Relaxed structures: RbAu4In2

A uniaxial stress strained RbAu4In2 along [001]. Positive strain is tensile. The atoms and the rest of the lattice relaxed, so that the only stress is the imposed one.

RbAu4In2 (I4/mcm), relaxed in PBE (CP2K):
{"group": "I4/mcm", "cell": {"a": 9.112, "c": 8.36}, "sites": [["Au", "16l", 0.1536, 0.3464, 0.1653], ["In", "8h", 0.1382, 0.3618, 0.5], ["Rb", "4a", 0, 0, 0.25]]}

RbAu4In2 (I4/mcm), -0.8% uniaxial strain along [001], relaxed in r2SCAN (our DFT code):
{"group": "I4/mcm", "cell": {"a": 9.026, "c": 8.199}, "sites": [["Au", "16l", 0.1534, 0.3466, 0.1658], ["In", "8h", 0.138, 0.362, 0.5], ["Rb", "4a", 0, 0, 0.25]]}

RbAu4In2 (I4/mcm), -0.8% uniaxial strain along [001], relaxed in PBEsol (our DFT code):
{"group": "I4/mcm", "cell": {"a": 8.87, "c": 8.197}, "sites": [["Au", "16l", 0.1513, 0.3487, 0.1659], ["In", "8h", 0.1422, 0.3578, 0.5], ["Rb", "4a", 0, 0, 0.25]]}

RbAu4In2 (I4/mcm), +0.8% uniaxial strain along [001], relaxed in r2SCAN (our DFT code):
{"group": "I4/mcm", "cell": {"a": 8.952, "c": 8.331}, "sites": [["Au", "16l", 0.153, 0.347, 0.1651], ["In", "8h", 0.1399, 0.3601, 0.5], ["Rb", "4a", 0, 0, 0.25]]}

RbAu4In2 (I4/mcm), +0.8% uniaxial strain along [001], relaxed in PBEsol (our DFT code):
{"group": "I4/mcm", "cell": {"a": 8.791, "c": 8.329}, "sites": [["Au", "16l", 0.1507, 0.3493, 0.1653], ["In", "8h", 0.144, 0.356, 0.5], ["Rb", "4a", 0, 0, 0.25]]}

RbAu4In2 (I4/mcm), +1.6% uniaxial strain along [001], relaxed in r2SCAN (our DFT code):
{"group": "I4/mcm", "cell": {"a": 8.911, "c": 8.397}, "sites": [["Au", "16l", 0.1528, 0.3472, 0.1648], ["In", "8h", 0.1406, 0.3594, 0.5], ["Rb", "4a", 0, 0, 0.25]]}

RbAu4In2 (I4/mcm), +1.6% uniaxial strain along [001], relaxed in PBEsol (our DFT code):
{"group": "I4/mcm", "cell": {"a": 8.742, "c": 8.395}, "sites": [["Au", "16l", 0.1501, 0.3499, 0.165], ["In", "8h", 0.1452, 0.3548, 0.5], ["Rb", "4a", 0, 0, 0.25]]}

RbAu4In2 (I4/mcm), +1.6% uniaxial strain along [001], relaxed in PBE (CP2K):
{"group": "I4/mcm", "cell": {"a": 9.034, "c": 8.493}, "sites": [["Au", "16l", 0.1529, 0.3471, 0.1647], ["In", "8h", 0.1402, 0.3598, 0.5], ["Rb", "4a", 0, 0, 0.25]]}

RbAu4In2 (I4/mcm), +1.6% uniaxial strain along [001], other dimensions held, relaxed in r2SCAN (our DFT code):
{"group": "I4/mcm", "cell": {"a": 8.989, "c": 8.397}, "sites": [["Au", "16l", 0.1537, 0.3463, 0.1648], ["In", "8h", 0.1387, 0.3613, 0.5], ["Rb", "4a", 0, 0, 0.25]]}

RbAu4In2 (I4/mcm), +1.6% uniaxial strain along [001], other dimensions held, relaxed in PBEsol (our DFT code):
{"group": "I4/mcm", "cell": {"a": 8.833, "c": 8.395}, "sites": [["Au", "16l", 0.1511, 0.3489, 0.1651], ["In", "8h", 0.1431, 0.3569, 0.5], ["Rb", "4a", 0, 0, 0.25]]}
